Relaxed structures from a DFT study of interstitial C in InN (P63mc)

They can include metastable forms and reference structures, such as a clean host or a free molecule. Learned potentials proposed many of the starting structures, and made any amorphous part.

A periodic cell (CIn36N36, charge +2), relaxed in r2SCAN:
73
Lattice="10.6423 0 0 5.3212 9.2165 0 0 0 11.4437" pbc="T T T"
In 12.388 5.163 0.007
In 10.634 8.205 0.003
In 14.165 8.215 0.007
In 7.09 7.848 0.135
In 3.86 2.263 0.181
In 10.328 2.275 0.205
N 5.288 5.135 2.145
N 7.057 2.066 2.153
N 8.826 5.133 2.155
N 12.377 5.141 2.165
N 7.064 8.212 2.22
N 10.616 8.205 2.159
N 14.152 8.214 2.162
N 3.529 2.072 2.257
N 10.574 2.09 2.299
In 5.329 1.007 2.895
In 8.787 1.016 2.91
In 1.729 1.053 2.903
In 7.056 4.11 2.865
In 3.506 4.167 2.894
In 10.606 4.175 2.917
In 5.249 7.17 2.872
In 8.876 7.168 2.874
In 12.385 7.186 2.871
N 5.324 1.024 5.038
N 3.516 4.147 5.036
N 7.064 4.109 5.032
N 5.259 7.164 5.015
N 8.873 7.162 5.017
N 12.388 7.188 5.034
N 1.748 1.036 5.101
N 8.813 1.027 5.054
N 10.615 4.15 5.058
In 3.581 2.1 5.634
In 10.56 2.1 5.644
In 7.066 8.126 5.608
In 5.299 5.133 5.739
In 8.828 5.134 5.745
In 12.39 5.157 5.748
In 10.622 8.201 5.737
In 14.153 8.202 5.739
In 7.067 2.073 5.756
N 3.553 2.075 7.817
N 10.595 2.069 7.837
N 7.06 8.112 7.775
N 7.069 2.053 7.923
N 5.283 5.12 7.906
N 8.837 5.119 7.909
N 12.384 5.134 7.912
N 10.604 8.204 7.905
N 14.159 8.205 7.907
In 1.756 0.992 7.987
In 5.284 1.034 8.567
In 8.854 1.034 8.569
In 3.506 4.096 8.559
In 7.06 4.105 8.582
In 10.617 4.099 8.564
In 5.287 7.174 8.551
In 8.833 7.175 8.56
In 12.382 7.184 8.585
N 2.112 0.581 10.264
N 5.322 1.035 10.747
N 8.869 1.043 10.748
N 3.514 4.133 10.739
N 10.619 4.151 10.738
N 5.288 7.19 10.731
N 8.883 7.155 10.737
N 7.065 4.111 10.755
N 12.404 7.197 10.751
C 1.664 1.371 11.021
In 7.09 2.06 11.432
In 5.296 5.147 11.426
In 8.841 5.129 11.435

A periodic cell (CIn36N36, charge +4), relaxed in r2SCAN:
73
Lattice="10.6423 0 0 5.3212 9.2165 0 0 0 11.4437" pbc="T T T"
N 1.513 0.879 0.035
In 3.516 2.031 0.091
C 1.054 0.614 1.314
N 10.905 1.57 1.955
N 6.8 8.672 1.952
N 7.201 2.069 2.132
N 8.886 5.12 2.125
N 12.456 5.105 2.131
N 5.399 5.198 2.132
N 10.654 8.226 2.132
N 14.142 8.161 2.126
N 3.663 2.112 2.239
In 8.891 0.949 2.838
In 10.697 4.199 2.838
In 9.009 7.14 2.847
In 5.271 7.223 2.838
In 5.444 1.044 2.861
In 7.108 4.1 2.854
In 3.631 4.189 2.862
In 12.406 7.156 2.853
In 2.132 1.225 3.349
N 5.342 1.024 5.01
N 8.885 1.022 4.984
N 3.561 4.113 5.012
N 7.09 4.092 5.002
N 10.654 4.069 4.963
N 5.33 7.182 4.983
N 8.854 7.189 4.966
N 12.399 7.158 5.001
N 1.814 1.046 5.381
In 7.114 2.051 5.701
In 5.336 5.134 5.701
In 8.858 5.111 5.651
In 12.436 5.122 5.701
In 10.655 8.209 5.703
In 14.175 8.183 5.675
In 3.711 2.143 5.825
In 10.561 2.082 5.762
In 7.085 8.103 5.761
N 8.85 5.106 7.808
N 14.174 8.178 7.828
N 7.057 2.037 7.861
N 5.298 5.089 7.861
N 12.42 5.109 7.857
N 10.636 8.196 7.858
N 3.561 2.055 7.972
N 10.586 2.06 7.964
N 7.081 8.133 7.961
In 1.76 1.012 8.154
In 8.788 0.978 8.533
In 7.081 4.085 8.528
In 10.632 4.155 8.518
In 5.247 7.118 8.536
In 8.916 7.125 8.519
In 12.407 7.16 8.529
In 5.323 1 8.608
In 3.531 4.109 8.608
N 8.774 0.997 10.702
N 7.081 4.085 10.704
N 10.641 4.186 10.696
N 5.258 7.099 10.705
N 8.943 7.121 10.698
N 12.423 7.17 10.699
N 5.237 1.014 10.774
N 3.503 4.028 10.774
In 10.428 2.185 11.158
In 7.11 7.945 11.165
In 7.03 2.05 11.412
In 5.295 5.062 11.413
In 8.834 5.098 11.398
In 12.429 5.151 11.411
In 10.675 8.185 11.411
In 14.174 8.181 11.41

A periodic cell (CIn36N36), relaxed in r2SCAN:
73
Lattice="10.6423 0 0 5.3212 9.2165 0 0 0 11.4437" pbc="T T T"
In 14.261 8.226 0.041
C 0.384 0.166 1.497
N 10.805 1.436 1.98
N 3.643 2.107 2.143
N 7.123 2.064 2.131
N 5.355 5.138 2.127
N 8.859 5.099 2.136
N 12.391 5.053 2.145
N 10.57 8.208 2.143
N 6.697 8.615 2.054
N 14.021 8.098 2.216
In 5.369 1.029 2.842
In 3.578 4.141 2.838
In 8.886 7.128 2.843
In 8.759 0.93 2.87
In 7.093 4.091 2.858
In 10.629 4.102 2.864
In 5.17 7.112 2.878
In 12.283 7.093 2.877
In 2.046 1.213 3.174
N 5.341 1.021 5.005
N 8.884 1.015 5.005
N 3.555 4.118 5
N 7.094 4.094 5.016
N 10.641 4.072 5.008
N 12.373 7.145 5.031
N 5.317 7.18 5.009
N 8.841 7.178 4.983
N 1.83 1.063 5.257
In 7.11 2.049 5.709
In 5.331 5.127 5.712
In 8.864 5.12 5.697
In 12.42 5.105 5.727
In 7.085 8.17 5.748
In 10.626 8.2 5.721
In 14.156 8.174 5.691
In 3.659 2.116 5.795
In 10.615 2.055 5.763
N 14.177 8.181 7.843
N 7.096 2.045 7.861
N 3.605 2.08 7.921
N 10.626 2.051 7.915
N 5.324 5.113 7.864
N 8.873 5.122 7.858
N 12.423 5.114 7.889
N 7.094 8.172 7.902
N 10.64 8.194 7.884
In 1.81 1.039 8.457
In 8.844 0.996 8.541
In 7.098 4.092 8.541
In 5.293 7.154 8.535
In 5.345 1.015 8.594
In 3.557 4.117 8.601
In 10.641 4.111 8.562
In 8.88 7.155 8.566
In 12.417 7.166 8.579
N 1.827 1.053 10.614
N 8.832 1.022 10.696
N 7.104 4.097 10.707
N 10.649 4.109 10.744
N 5.308 7.13 10.69
N 5.328 1.026 10.757
N 3.552 4.101 10.763
N 8.881 7.17 10.753
N 12.456 7.192 10.752
In 10.646 2.021 11.197
In 7.071 8.209 11.201
In 3.55 2.049 11.408
In 7.098 2.063 11.401
In 5.34 5.111 11.398
In 8.862 5.115 11.409
In 12.429 5.144 11.417
In 10.67 8.196 11.415

A periodic cell (CIn36N36, charge +1, atomic moments summing to 0.7 μB), relaxed in r2SCAN:
73
Lattice="10.6423 0 0 5.3212 9.2165 0 0 0 11.4437" pbc="T T T"
In 14.253 8.217 0.027
C 0.398 0.154 1.528
N 10.803 1.425 1.981
N 6.71 8.585 2.045
N 3.65 2.108 2.136
N 7.133 2.064 2.13
N 5.354 5.137 2.126
N 8.849 5.117 2.138
N 12.392 5.057 2.143
N 10.575 8.21 2.142
N 14.031 8.099 2.201
In 5.374 1.032 2.841
In 3.578 4.14 2.838
In 8.758 0.923 2.873
In 7.088 4.089 2.859
In 10.626 4.148 2.876
In 5.163 7.104 2.885
In 8.898 7.14 2.86
In 12.293 7.1 2.872
In 2.059 1.217 3.167
N 5.341 1.022 5.003
N 8.884 1.014 5.004
N 3.552 4.116 5
N 7.093 4.093 5.014
N 10.634 4.076 5.011
N 12.371 7.145 5.027
N 5.315 7.179 5.012
N 8.837 7.18 4.992
N 1.829 1.063 5.243
In 7.11 2.049 5.712
In 5.329 5.124 5.713
In 8.856 5.121 5.707
In 12.42 5.107 5.729
In 7.079 8.176 5.749
In 10.627 8.204 5.724
In 14.153 8.174 5.696
In 3.656 2.113 5.796
In 10.616 2.054 5.759
N 14.173 8.18 7.845
N 7.096 2.045 7.863
N 3.603 2.078 7.92
N 10.624 2.052 7.912
N 5.322 5.109 7.863
N 8.87 5.122 7.866
N 12.418 5.113 7.89
N 7.091 8.174 7.902
N 10.638 8.194 7.885
In 1.808 1.042 8.46
In 8.845 0.996 8.542
In 7.094 4.09 8.547
In 5.29 7.152 8.53
In 5.345 1.017 8.593
In 3.554 4.115 8.597
In 10.638 4.109 8.563
In 8.877 7.158 8.564
In 12.414 7.165 8.578
N 1.828 1.053 10.62
N 8.843 1.018 10.699
N 7.105 4.095 10.714
N 5.306 7.13 10.685
N 5.334 1.026 10.756
N 3.552 4.101 10.76
N 10.647 4.108 10.752
N 8.879 7.17 10.753
N 12.449 7.187 10.75
In 10.651 2.022 11.195
In 7.069 8.207 11.185
In 3.556 2.05 11.402
In 7.105 2.058 11.398
In 5.339 5.112 11.395
In 8.859 5.117 11.407
In 12.43 5.14 11.413
In 10.668 8.197 11.412

A periodic cell (CIn36N36, charge +3, atomic moments summing to 0.7 μB), relaxed in r2SCAN:
73
Lattice="10.6423 0 0 5.3212 9.2165 0 0 0 11.4437" pbc="T T T"
N 1.51 0.877 0.025
In 3.513 2.03 0.091
C 1.049 0.613 1.303
N 10.902 1.564 1.944
N 6.8 8.673 1.941
N 7.2 2.072 2.135
N 8.891 5.119 2.126
N 12.456 5.104 2.136
N 5.4 5.198 2.134
N 10.653 8.226 2.137
N 14.144 8.163 2.132
N 3.66 2.11 2.239
In 8.892 0.954 2.839
In 10.695 4.17 2.828
In 5.277 7.223 2.839
In 8.98 7.151 2.835
In 5.442 1.042 2.861
In 7.115 4.105 2.854
In 3.63 4.187 2.861
In 12.401 7.152 2.854
In 2.125 1.216 3.347
N 5.342 1.024 5.013
N 8.887 1.021 4.987
N 3.562 4.112 5.013
N 7.092 4.091 5.003
N 10.656 4.068 4.963
N 5.33 7.181 4.987
N 8.856 7.188 4.965
N 12.401 7.158 5.003
N 1.813 1.041 5.387
In 8.864 5.112 5.645
In 7.114 2.051 5.7
In 5.337 5.132 5.701
In 12.434 5.12 5.698
In 10.653 8.205 5.7
In 14.177 8.182 5.676
In 3.709 2.14 5.824
In 10.564 2.084 5.764
In 7.089 8.099 5.766
N 8.85 5.107 7.804
N 14.175 8.18 7.831
N 7.059 2.04 7.86
N 5.3 5.09 7.861
N 12.423 5.112 7.856
N 10.639 8.199 7.858
N 3.565 2.057 7.972
N 10.588 2.061 7.968
N 7.082 8.134 7.968
In 1.762 1.014 8.159
In 8.789 0.98 8.534
In 7.083 4.087 8.53
In 10.633 4.159 8.513
In 5.247 7.118 8.537
In 8.92 7.125 8.517
In 12.407 7.161 8.532
In 5.325 1.001 8.609
In 3.532 4.11 8.609
N 8.771 0.998 10.703
N 7.08 4.087 10.704
N 10.641 4.191 10.688
N 5.254 7.1 10.706
N 8.946 7.123 10.693
N 12.422 7.171 10.702
N 5.237 1.016 10.776
N 3.5 4.028 10.775
In 10.428 2.19 11.15
In 7.111 7.942 11.16
In 7.029 2.054 11.417
In 5.294 5.062 11.416
In 8.835 5.102 11.404
In 12.427 5.151 11.417
In 10.675 8.186 11.418
In 14.173 8.182 11.416

A periodic cell (CIn36N36, charge +4), relaxed in r2SCAN:
73
Lattice="10.6423 0 0 5.3212 9.2165 0 0 0 11.4437" pbc="T T T"
In 3.552 1.977 0.007
In 8.867 5.131 0.013
In 5.442 5.191 0.018
In 12.299 5.193 0.023
In 14.193 8.219 0.001
N 7.15 2.065 2.088
N 10.58 2.071 2.089
N 7.075 8.084 2.099
N 10.659 8.079 2.1
N 5.353 5.098 2.188
N 8.862 5.098 2.176
N 12.378 5.102 2.198
N 14.188 8.175 2.171
In 3.545 4.088 2.318
N 3.549 1.94 2.359
In 1.564 0.888 2.662
In 5.525 0.884 2.659
In 8.867 1.009 2.846
In 8.864 7.139 2.838
In 7.112 4.067 2.863
In 10.615 4.072 2.863
In 5.296 7.134 2.869
In 12.438 7.138 2.874
In 3.553 1.64 4.692
N 1.638 0.908 4.864
N 5.467 0.901 4.863
N 8.875 1.018 5.011
N 7.072 4.069 5.031
N 10.659 4.074 5.029
N 5.284 7.101 5.037
N 12.455 7.106 5.041
N 8.868 7.161 5.006
In 7.106 2.025 5.697
In 10.64 2.032 5.697
In 8.865 5.109 5.69
In 7.079 8.14 5.693
In 10.657 8.138 5.697
In 14.192 8.202 5.713
N 3.531 3.644 5.811
In 5.45 5.157 5.844
In 12.279 5.164 5.848
C 3.536 2.964 6.856
N 8.865 5.142 7.845
N 7.086 2.09 7.861
N 10.654 2.096 7.86
N 3.559 2.293 7.889
N 7.122 8.241 7.854
N 10.616 8.237 7.858
N 14.189 8.228 7.865
N 5.323 5.179 7.979
N 12.409 5.175 7.986
In 8.871 1.051 8.537
In 1.645 0.994 8.612
In 5.451 0.991 8.61
In 7.123 4.128 8.588
In 10.606 4.131 8.593
In 8.866 7.17 8.554
In 5.328 7.264 8.577
In 12.408 7.261 8.579
In 3.546 4.516 8.944
N 8.873 1.019 10.689
N 7.116 4.108 10.73
N 10.623 4.114 10.736
N 5.306 7.191 10.729
N 8.87 7.156 10.707
N 12.436 7.19 10.732
N 1.78 1.034 10.751
N 5.323 1.03 10.754
N 3.548 4.117 11.042
In 7.143 2.074 11.383
In 10.602 2.077 11.383
In 7.106 8.159 11.389
In 10.636 8.155 11.388

A periodic cell (CIn36N36, charge +2), relaxed in r2SCAN:
73
Lattice="10.6423 0 0 5.3212 9.2165 0 0 0 11.4437" pbc="T T T"
In 7.084 2.047 0.016
In 3.553 2.051 0.007
In 10.642 2.071 0.007
In 8.877 5.121 0.008
In 12.405 5.12 0.007
In 10.64 8.207 0.014
N 5.321 5.052 2.077
N 7.144 8.223 2.077
N 14.171 8.2 2.117
N 3.544 2.045 2.176
N 7.095 2.036 2.18
N 10.637 2.049 2.173
N 8.859 5.122 2.177
N 12.413 5.119 2.174
N 10.645 8.188 2.179
In 5.344 7.149 2.253
In 1.764 1.024 2.825
In 8.874 1.014 2.839
In 3.542 4.098 2.825
In 7.093 4.088 2.839
In 8.865 7.168 2.841
In 12.422 7.164 2.838
In 5.318 1.019 2.852
In 10.637 4.098 2.853
N 5.992 6.795 4.559
N 1.764 1.035 5.005
N 5.319 1.027 5.024
N 8.883 1.033 5.012
N 3.539 4.107 5.005
N 7.135 4.053 5.014
N 10.652 4.096 5.019
N 8.923 7.16 5.016
N 12.416 7.161 5.013
C 5.087 7.264 5.161
In 7.107 2.025 5.708
In 3.545 2.055 5.693
In 10.64 2.066 5.724
In 8.887 5.113 5.714
In 12.406 5.124 5.722
In 10.669 8.197 5.708
In 5.344 4.738 5.867
In 7.436 8.372 5.866
In 13.911 8.356 5.896
N 3.539 2.05 7.856
N 7.079 2.045 7.872
N 10.626 2.055 7.88
N 5.317 5.117 7.945
N 8.866 5.116 7.87
N 12.404 5.127 7.878
N 7.09 8.196 7.942
N 10.631 8.2 7.872
N 14.157 8.211 7.996
In 5.306 1.027 8.579
In 1.757 1.072 8.593
In 8.856 1.075 8.621
In 3.497 4.081 8.593
In 7.132 4.077 8.596
In 10.636 4.1 8.583
In 8.896 7.139 8.594
In 12.363 7.15 8.62
In 5.302 7.176 8.623
N 5.317 1.029 10.745
N 1.771 1.067 10.737
N 3.518 4.085 10.737
N 7.126 4.078 10.74
N 10.641 4.105 10.746
N 8.899 7.155 10.737
N 8.867 1.061 10.766
N 5.328 7.171 10.824
N 12.39 7.16 10.765
In 5.323 5.044 11.34
In 7.165 8.239 11.341
In 14.134 8.232 11.364

A periodic cell (CIn36N36, charge +2), relaxed in r2SCAN:
73
Lattice="10.6423 0 0 5.3212 9.2165 0 0 0 11.4437" pbc="T T T"
In 8.854 4.746 0.175
In 6.758 8.368 0.164
In 10.937 8.366 0.157
N 3.523 2.047 2.128
N 7.075 2.035 2.107
N 10.616 2.037 2.109
N 5.296 5.106 2.131
N 12.396 5.105 2.133
N 14.165 8.187 2.096
N 7.05 8.196 2.248
N 10.637 8.194 2.238
N 8.847 5.072 2.264
In 8.845 1.013 2.822
In 3.525 4.088 2.843
In 1.752 1.073 2.86
In 5.294 1.071 2.857
In 7.023 4.056 2.872
In 10.668 4.057 2.874
In 5.244 7.129 2.859
In 8.844 7.15 2.866
In 12.442 7.129 2.856
N 8.851 1.025 4.994
N 1.755 1.074 5
N 5.307 1.075 4.996
N 3.533 4.097 5.005
N 7.051 4.083 5.014
N 10.657 4.079 5.016
N 5.268 7.149 4.998
N 12.44 7.147 4.994
N 8.854 7.178 5.068
In 8.854 5.058 5.6
In 7.008 8.238 5.57
In 10.7 8.238 5.566
In 7.088 2.048 5.716
In 10.615 2.045 5.718
In 3.531 2.064 5.711
In 5.293 5.116 5.712
In 12.414 5.116 5.711
In 14.173 8.204 5.714
N 7.009 8.233 7.743
N 10.686 8.233 7.736
N 8.849 5.091 7.788
N 3.526 2.045 7.879
N 7.077 2.057 7.883
N 10.618 2.056 7.884
N 5.301 5.119 7.879
N 12.396 5.12 7.877
In 8.848 7.204 7.914
N 14.169 8.193 7.881
In 1.751 1.018 8.524
In 5.302 1.017 8.52
In 8.847 1.025 8.549
In 7.082 4.112 8.532
In 10.614 4.112 8.53
In 5.311 7.169 8.518
In 12.383 7.17 8.516
In 3.526 4.096 8.557
C 8.857 7.381 10.176
N 1.767 1.022 10.706
N 5.293 1.022 10.703
N 8.851 1.019 10.719
N 3.531 4.093 10.722
N 7.073 4.098 10.711
N 10.634 4.098 10.711
N 12.392 7.149 10.699
N 5.308 7.15 10.7
N 8.827 7.061 11.32
In 7.073 2.045 11.386
In 10.629 2.046 11.387
In 3.53 2.059 11.418
In 5.296 5.109 11.421
In 12.409 5.108 11.422
In 14.172 8.18 11.374

A periodic cell (CIn70N70, charge +3, atomic moments summing to 0.7 μB), relaxed in r2SCAN:
141
Lattice="10.6423 6.1444 -5.7219 3.5474 12.2887 5.7219 12.4161 -3.0722 5.7219" pbc="T T T"
C 11.642 6.724 -4.454
N 12.066 5.56 -3.825
N 10.85 7.678 -3.823
N 8.794 5.079 -3.599
In 7.043 4.067 -2.869
In 10.559 4.133 -2.879
In 8.859 7.081 -2.88
In 12.718 7.34 -2.457
N 7.08 4.088 -0.703
N 10.646 4.124 -0.733
N 14.165 4.123 -0.706
N 17.695 4.094 -0.699
N 8.895 7.158 -0.733
N 15.968 7.18 -0.651
N 10.655 10.206 -0.705
N 14.203 10.239 -0.651
N 12.393 13.278 -0.698
N 12.446 7.185 -0.441
N 1.502 0.868 -0.009
In 7.067 2.05 -0.005
In 10.608 2.072 -0.026
In 14.187 2.05 -0.003
In 5.309 5.097 -0.005
In 8.85 5.111 -0.006
In 15.958 5.138 0.032
In 19.452 5.126 -0.012
In 7.099 8.152 -0.026
In 17.753 8.209 0.032
In 8.869 11.261 -0.004
In 12.428 11.252 0.032
In 15.986 11.27 0.032
In 14.165 14.283 -0.012
In 3.532 2.041 0.091
In 12.392 5.08 0.071
In 10.596 8.193 0.071
In 14.275 8.242 0.155
N 10.624 2.079 2.14
N 7.112 8.161 2.139
N 5.323 -0.983 2.163
N 17.71 2.039 2.161
N 3.637 2.1 2.234
N 7.117 2.065 2.158
N 14.205 2.069 2.154
N 1.81 5.102 2.165
N 5.347 5.131 2.159
N 8.874 5.124 2.153
N 12.423 5.117 2.211
N 15.982 5.123 2.186
N 19.564 5.107 2.158
N 10.643 8.2 2.211
N 17.755 8.194 2.206
N 21.29 8.165 2.155
N 8.895 11.268 2.154
N 12.428 11.28 2.186
N 15.974 11.28 2.206
N 19.49 11.252 2.19
N 10.621 14.319 2.161
N 14.204 14.39 2.157
N 17.716 14.355 2.156
N 14.211 8.205 2.282
In 12.409 1.105 2.794
In 7.161 10.194 2.793
In 5.408 1.045 2.914
In 8.877 1.038 2.855
In 15.949 1.028 2.869
In 7.111 4.106 2.865
In 10.631 4.109 2.875
In 14.207 4.106 2.878
In 17.755 4.081 2.851
In 3.609 4.161 2.914
In 19.517 7.145 2.872
In 5.338 7.169 2.855
In 8.874 7.153 2.875
In 12.415 7.168 2.882
In 15.989 7.159 2.903
In 23.083 7.36 2.911
In 17.728 10.236 2.917
In 21.273 10.25 2.855
In 10.659 10.251 2.878
In 14.194 10.268 2.903
In 8.865 13.299 2.868
In 12.411 13.336 2.851
In 15.946 13.33 2.872
In 19.513 13.297 2.855
In 17.918 16.31 2.912
N 10.555 -2.07 4.977
N 8.863 1.025 5.028
N 15.926 0.964 5.043
N 12.402 1.145 4.977
N 7.094 4.096 5.035
N 10.635 4.122 5.038
N 14.194 4.096 5.038
N 17.739 4.065 5.014
N 8.887 7.149 5.038
N 19.525 7.142 5.041
N 5.32 7.163 5.028
N 12.414 7.167 5.041
N 3.485 10.175 4.978
N 7.189 10.17 4.976
N 10.643 10.244 5.038
N 21.285 10.225 5.019
N 8.797 13.31 5.042
N 12.389 13.33 5.014
N 15.948 13.339 5.042
N 19.497 13.321 5.019
N 23.034 13.299 5.011
N 15.968 7.152 5.068
N 17.727 10.234 5.126
N 14.179 10.253 5.067
In 12.195 -0.856 5.46
In 5.354 10.991 5.462
In 10.599 2.098 5.706
In 14.204 2.067 5.718
In 8.86 5.116 5.737
In 12.42 5.125 5.72
In 15.976 5.095 5.712
In 7.116 8.132 5.705
In 17.747 8.146 5.708
In 10.648 8.194 5.719
In 14.183 8.189 5.705
In 8.89 11.268 5.717
In 12.4 11.288 5.711
In 15.928 11.298 5.708
In 19.538 11.281 5.69
In 23.052 11.258 5.715
In 21.276 14.336 5.715
In 24.801 14.32 5.684
N 12.412 5.1 7.888
N 15.971 5.086 7.877
N 17.742 8.145 7.948
N 10.622 8.199 7.888
N 14.163 8.177 7.873
N 12.39 11.288 7.876
N 15.926 11.294 7.947
N 19.513 11.266 7.901
In 17.719 10.232 8.231
In 15.908 7.127 8.526
In 14.127 10.214 8.525
In 14.195 4.112 8.581
In 12.389 7.153 8.566
In 10.659 10.238 8.581

A periodic cell (CIn70N70, charge +2), relaxed in r2SCAN:
141
Lattice="10.6423 6.1444 -5.7219 3.5474 12.2887 5.7219 12.4161 -3.0722 5.7219" pbc="T T T"
N 8.872 5.123 -3.566
N 12.414 5.12 -3.555
N 10.594 8.215 -3.475
In 7.095 4.094 -2.879
In 12.399 7.181 -2.885
In 10.619 4.089 -2.846
In 8.825 7.148 -2.823
N 7.098 4.094 -0.707
N 10.644 4.1 -0.694
N 14.18 4.096 -0.696
N 17.711 4.09 -0.726
N 8.866 7.156 -0.675
N 12.412 7.168 -0.729
N 15.966 7.166 -0.677
N 10.636 10.243 -0.67
N 14.189 10.245 -0.677
N 12.396 13.289 -0.722
C 1.674 1.371 -0.415
In 7.182 2.049 -0.013
In 14.198 2.05 -0.015
In 10.663 2.058 -0.003
In 8.871 5.114 0.005
In 12.414 5.129 -0.01
In 15.952 5.114 -0.009
In 19.447 5.122 -0.029
In 5.366 5.187 -0.017
In 7.107 8.199 0
In 10.642 8.189 -0.012
In 14.18 8.189 -0.021
In 17.733 8.202 0.011
In 8.865 11.277 -0.005
In 12.408 11.259 0.006
In 15.97 11.255 0.011
In 14.158 14.274 -0.03
In 3.924 2.269 0.145
N 19.51 5.112 2.137
N 14.179 8.192 2.14
N 21.292 8.198 2.138
N 14.192 14.35 2.137
N 17.738 14.35 2.14
N 5.316 -1.019 2.157
N 7.095 2.046 2.155
N 10.645 2.049 2.164
N 14.191 2.04 2.156
N 3.566 2.057 2.211
N 17.743 2.051 2.152
N 1.77 5.108 2.161
N 5.319 5.112 2.15
N 8.863 5.11 2.163
N 12.416 5.122 2.153
N 15.956 5.108 2.151
N 7.097 8.181 2.164
N 10.642 8.195 2.154
N 17.736 8.196 2.185
N 8.857 11.274 2.167
N 12.409 11.27 2.165
N 15.967 11.266 2.184
N 19.504 11.267 2.175
N 10.652 14.338 2.153
In 12.419 1.027 2.832
In 15.968 1.03 2.821
In 10.643 4.103 2.843
In 14.183 4.094 2.842
In 17.732 4.102 2.837
In 5.322 7.163 2.848
In 8.878 7.159 2.839
In 12.414 7.17 2.841
In 15.943 7.158 2.815
In 19.527 7.16 2.819
In 7.095 10.229 2.825
In 10.637 10.24 2.843
In 14.178 10.233 2.83
In 21.297 10.247 2.824
In 8.881 13.318 2.834
In 12.426 13.314 2.843
In 15.966 13.329 2.829
In 19.518 13.329 2.823
In 5.356 1.004 2.894
In 8.873 1.025 2.851
In 3.545 4.136 2.896
In 7.094 4.093 2.857
In 23.05 7.212 2.905
In 17.737 10.243 2.88
In 17.758 16.379 2.875
N 5.676 12.869 4.556
N 10.614 -2.045 5.006
N 8.861 1.03 5.023
N 12.384 1.094 5.002
N 15.984 1.075 5
N 7.093 4.094 5.026
N 10.642 4.136 5.008
N 14.185 4.083 5.011
N 17.747 4.131 5.004
N 8.905 7.143 5.006
N 15.933 7.143 4.979
N 5.323 7.155 5.02
N 12.427 7.174 5.007
N 19.552 7.15 4.982
N 3.52 10.202 4.984
N 7.147 10.168 5
N 10.638 10.245 5.013
N 14.171 10.231 4.997
N 21.317 10.236 4.99
N 8.934 13.312 5.012
N 12.463 13.304 5.01
N 15.974 13.34 4.995
N 19.521 13.345 4.99
N 23.072 13.32 5.01
N 17.743 10.236 5.097
In 17.738 8.105 5.585
In 15.909 11.299 5.626
In 19.576 11.304 5.615
In 10.6 2.121 5.695
In 14.183 2.058 5.721
In 8.864 5.116 5.718
In 12.424 5.136 5.697
In 15.952 5.111 5.697
In 7.138 8.113 5.696
In 10.658 8.194 5.694
In 14.191 8.193 5.694
In 8.878 11.259 5.716
In 12.412 11.26 5.703
In 23.069 11.272 5.703
In 21.297 14.343 5.702
In 24.832 14.338 5.716
In 5.336 10.846 5.817
In 12.074 -0.794 5.886
N 17.734 8.106 7.764
N 15.944 11.278 7.829
N 19.558 11.288 7.808
N 12.422 5.129 7.864
N 15.962 5.103 7.869
N 10.652 8.195 7.862
N 14.195 8.198 7.871
N 12.42 11.268 7.877
In 17.754 10.203 7.984
In 15.956 7.153 8.526
In 14.192 10.24 8.549
In 14.182 4.095 8.555
In 12.419 7.172 8.56
In 10.646 10.236 8.551
